Relaxed structures: Mo

Films of Mo with (110) faces were cut to different thicknesses. Each has the bulk's composition, and bare surfaces. The in-plane lattice was held at the bulk's, and all atoms relaxed.

The (110) surface of Mo (Im-3m), 4.4 Å film, relaxed in PBEsol (Quantum ESPRESSO):
2
Lattice="2.7077 0 0 -0.9026 2.5528 0 0 0 15.2136" pbc="T T F"
Mo 0.903 1.276 6.611
Mo 0 0 8.603

The (110) surface of Mo (Im-3m), 6.6 Å film, relaxed in PBEsol (Quantum ESPRESSO):
3
Lattice="2.7077 0 0 -0.9026 2.5528 0 0 0 17.4272" pbc="T T F"
Mo 0.903 1.276 6.582
Mo 0 0 8.714
Mo 0.903 1.276 10.845

The (110) surface of Mo (Im-3m), 8.9 Å film, relaxed in PBEsol (Quantum ESPRESSO):
4
Lattice="2.7077 0 0 -0.9026 2.5528 0 0 0 19.6408" pbc="T T F"
Mo 0.903 1.276 6.586
Mo 0 0 8.707
Mo 0.903 1.276 10.933
Mo 0 0 13.054

The (110) surface of Mo (Im-3m), 11.1 Å film, relaxed in PBEsol (Quantum ESPRESSO):
5
Lattice="2.7077 0 0 -0.9026 2.5528 0 0 0 21.8544" pbc="T T F"
Mo 0.903 1.276 6.602
Mo 0 0 8.701
Mo 0.903 1.276 10.927
Mo 0 0 13.153
Mo 0.903 1.276 15.253
